Relaxed structures: HfZrCS

In HfZrCS, one S atom in 8 (next to 6 Hf) was replaced by F, P or Se. All runs used one cell of 32 atoms, in which the atoms and the lattice relaxed.

HfZrCS (P-6m2), relaxed in r2SCAN+D3(BJ):
{"group": "P-6m2", "cell": {"a": 3.389, "c": 12.067}, "sites": [["C", "2h", "1/3", "2/3", 0.2553], ["Hf", "2i", "2/3", "1/3", 0.351], ["S", "1b", 0, 0, 0.5], ["S", "1e", "2/3", "1/3", 0], ["Zr", "2g", 0, 0, 0.1506]]}

F substituting for S (next to 6 Hf) in HfZrCS (P-6m2), 1 in 8, relaxed in r2SCAN:
{"group": "P-6m2", "cell": {"a": 6.789, "c": 12.086}, "sites": [["C", "2i", "2/3", "1/3", 0.2566], ["C", "6n", 0.1663, 0.3325, 0.2575], ["F", "1b", 0, 0, 0.5], ["Hf", "2h", "1/3", "2/3", 0.3509], ["Hf", "6n", 0.3374, 0.1687, 0.35], ["S", "1c", "1/3", "2/3", 0], ["S", "3j", 0.3328, 0.1664, 0], ["S", "3k", 0.5006, 0.0012, 0.5], ["Zr", "2g", 0, 0, 0.1522], ["Zr", "6n", 0.5002, 0.0003, 0.1508]]}

F substituting for S (next to 6 Hf) in HfZrCS (P-6m2), 1 in 8, relaxed in PBEsol:
{"group": "P-6m2", "cell": {"a": 6.717, "c": 12.003}, "sites": [["C", "2i", "2/3", "1/3", 0.2559], ["C", "6n", 0.1664, 0.3327, 0.2566], ["F", "1b", 0, 0, 0.5], ["Hf", "2h", "1/3", "2/3", 0.3519], ["Hf", "6n", 0.3368, 0.1684, 0.3511], ["S", "1c", "1/3", "2/3", 0], ["S", "3j", 0.3328, 0.1664, 0], ["S", "3k", 0.5007, 0.0014, 0.5], ["Zr", "2g", 0, 0, 0.151], ["Zr", "6n", 0.5001, 0.0003, 0.1497]]}

F substituting for S (next to 6 Hf) in HfZrCS (P-6m2), 1 in 8, relaxed in r2SCAN+D3(BJ):
{"group": "P-6m2", "cell": {"a": 6.76, "c": 12.038}, "sites": [["C", "2i", "2/3", "1/3", 0.2567], ["C", "6n", 0.1663, 0.3325, 0.2575], ["F", "1b", 0, 0, 0.5], ["Hf", "2h", "1/3", "2/3", 0.3513], ["Hf", "6n", 0.3371, 0.1685, 0.3505], ["S", "1c", "1/3", "2/3", 0], ["S", "3j", 0.3328, 0.1664, 0], ["S", "3k", 0.5006, 0.0011, 0.5], ["Zr", "2g", 0, 0, 0.1519], ["Zr", "6n", 0.5002, 0.0003, 0.1505]]}

F substituting for S (next to 6 Hf) in HfZrCS (P-6m2), 1 in 8, relaxed in HSE06:
{"group": "P-6m2", "cell": {"a": 6.763, "c": 12.069}, "sites": [["C", "2i", "2/3", "1/3", 0.2549], ["C", "6n", 0.1663, 0.3325, 0.2561], ["F", "1b", 0, 0, 0.5], ["Hf", "2h", "1/3", "2/3", 0.3504], ["Hf", "6n", 0.3375, 0.1688, 0.3494], ["S", "1c", "1/3", "2/3", 0], ["S", "3j", 0.3328, 0.1664, 0], ["S", "3k", 0.5007, 0.0013, 0.5], ["Zr", "2g", 0, 0, 0.1517], ["Zr", "6n", 0.5002, 0.0004, 0.1502]]}

P substituting for S (next to 6 Hf) in HfZrCS (P-6m2), 1 in 8, relaxed in r2SCAN:
{"group": "P-6m2", "cell": {"a": 6.814, "c": 12.11}, "sites": [["C", "2i", "2/3", "1/3", 0.2555], ["C", "6n", 0.1667, 0.3335, 0.2552], ["Hf", "2h", "1/3", "2/3", 0.3509], ["Hf", "6n", 0.3306, 0.1653, 0.3525], ["P", "1b", 0, 0, 0.5], ["S", "1c", "1/3", "2/3", 0], ["S", "3j", 0.3334, 0.1667, 0], ["S", "3k", 0.0008, 0.5004, 0.5], ["Zr", "2g", 0, 0, 0.1506], ["Zr", "6n", 0.5001, 0.0002, 0.151]]}

P substituting for S (next to 6 Hf) in HfZrCS (P-6m2), 1 in 8, relaxed in PBEsol:
{"group": "P-6m2", "cell": {"a": 6.739, "c": 12.033}, "sites": [["C", "2i", "2/3", "1/3", 0.2545], ["C", "6n", 0.1667, 0.3334, 0.2544], ["Hf", "2h", "1/3", "2/3", 0.3517], ["Hf", "6n", 0.3315, 0.1657, 0.3529], ["P", "1b", 0, 0, 0.5], ["S", "1c", "1/3", "2/3", 0], ["S", "3j", 0.3334, 0.1667, 0], ["S", "3k", 0.0007, 0.5003, 0.5], ["Zr", "2g", 0, 0, 0.1496], ["Zr", "6n", 0.5, 0.0001, 0.1498]]}

P substituting for S (next to 6 Hf) in HfZrCS (P-6m2), 1 in 8, relaxed in r2SCAN+D3(BJ):
{"group": "P-6m2", "cell": {"a": 6.784, "c": 12.064}, "sites": [["C", "2i", "2/3", "1/3", 0.2554], ["C", "6n", 0.1667, 0.3335, 0.2551], ["Hf", "2h", "1/3", "2/3", 0.3512], ["Hf", "6n", 0.3308, 0.1654, 0.3527], ["P", "1b", 0, 0, 0.5], ["S", "1c", "1/3", "2/3", 0], ["S", "3j", 0.3334, 0.1667, 0], ["S", "3k", 0.0007, 0.5004, 0.5], ["Zr", "2g", 0, 0, 0.1503], ["Zr", "6n", 0.5001, 0.0001, 0.1507]]}

P substituting for S (next to 6 Hf) in HfZrCS (P-6m2), 1 in 8, relaxed in HSE06:
{"group": "P-6m2", "cell": {"a": 6.785, "c": 12.093}, "sites": [["C", "2i", "2/3", "1/3", 0.2542], ["C", "6n", 0.1667, 0.3335, 0.2539], ["Hf", "2h", "1/3", "2/3", 0.3506], ["Hf", "6n", 0.3308, 0.1654, 0.352], ["P", "1b", 0, 0, 0.5], ["S", "1c", "1/3", "2/3", 0], ["S", "3j", 0.3334, 0.1667, 0], ["S", "3k", 0.0008, 0.5004, 0.5], ["Zr", "2g", 0, 0, 0.1501], ["Zr", "6n", 0.5001, 0.0002, 0.1506]]}

Se substituting for S (next to 6 Hf) in HfZrCS (P-6m2), 1 in 8, relaxed in r2SCAN:
{"group": "P-6m2", "cell": {"a": 6.822, "c": 12.163}, "sites": [["C", "2i", "2/3", "1/3", 0.2528], ["C", "6n", 0.1668, 0.3335, 0.2544], ["Hf", "2h", "1/3", "2/3", 0.35], ["Hf", "6n", 0.3373, 0.1686, 0.3482], ["S", "1c", "1/3", "2/3", 0], ["S", "3j", 0.3331, 0.1666, 0], ["S", "3k", 0.5005, 0.001, 0.5], ["Se", "1b", 0, 0, 0.5], ["Zr", "2g", 0, 0, 0.1507], ["Zr", "6n", 0.0007, 0.5003, 0.15]]}

Se substituting for S (next to 6 Hf) in HfZrCS (P-6m2), 1 in 8, relaxed in PBEsol:
{"group": "P-6m2", "cell": {"a": 6.746, "c": 12.085}, "sites": [["C", "2i", "2/3", "1/3", 0.2517], ["C", "6n", 0.1668, 0.3336, 0.2537], ["Hf", "2h", "1/3", "2/3", 0.3509], ["Hf", "6n", 0.3375, 0.1687, 0.3489], ["S", "1c", "1/3", "2/3", 0], ["S", "3j", 0.3331, 0.1665, 0], ["S", "3k", 0.5005, 0.0011, 0.5], ["Se", "1b", 0, 0, 0.5], ["Zr", "2g", 0, 0, 0.1496], ["Zr", "6n", 0.0007, 0.5004, 0.1489]]}

Se substituting for S (next to 6 Hf) in HfZrCS (P-6m2), 1 in 8, relaxed in r2SCAN+D3(BJ):
{"group": "P-6m2", "cell": {"a": 6.792, "c": 12.116}, "sites": [["C", "2i", "2/3", "1/3", 0.2526], ["C", "6n", 0.1668, 0.3335, 0.2544], ["Hf", "2h", "1/3", "2/3", 0.3503], ["Hf", "6n", 0.3373, 0.1687, 0.3485], ["S", "1c", "1/3", "2/3", 0], ["S", "3j", 0.3331, 0.1665, 0], ["S", "3k", 0.5005, 0.001, 0.5], ["Se", "1b", 0, 0, 0.5], ["Zr", "2g", 0, 0, 0.1504], ["Zr", "6n", 0.0007, 0.5003, 0.1497]]}

Se substituting for S (next to 6 Hf) in HfZrCS (P-6m2), 1 in 8, relaxed in HSE06:
{"group": "P-6m2", "cell": {"a": 6.793, "c": 12.142}, "sites": [["C", "2i", "2/3", "1/3", 0.2514], ["C", "6n", 0.1668, 0.3336, 0.2531], ["Hf", "2h", "1/3", "2/3", 0.3496], ["Hf", "6n", 0.3372, 0.1686, 0.3479], ["S", "1c", "1/3", "2/3", 0], ["S", "3j", 0.3331, 0.1665, 0], ["S", "3k", 0.5005, 0.001, 0.5], ["Se", "1b", 0, 0, 0.5], ["Zr", "2g", 0, 0, 0.1502], ["Zr", "6n", 0.0006, 0.5003, 0.1496]]}
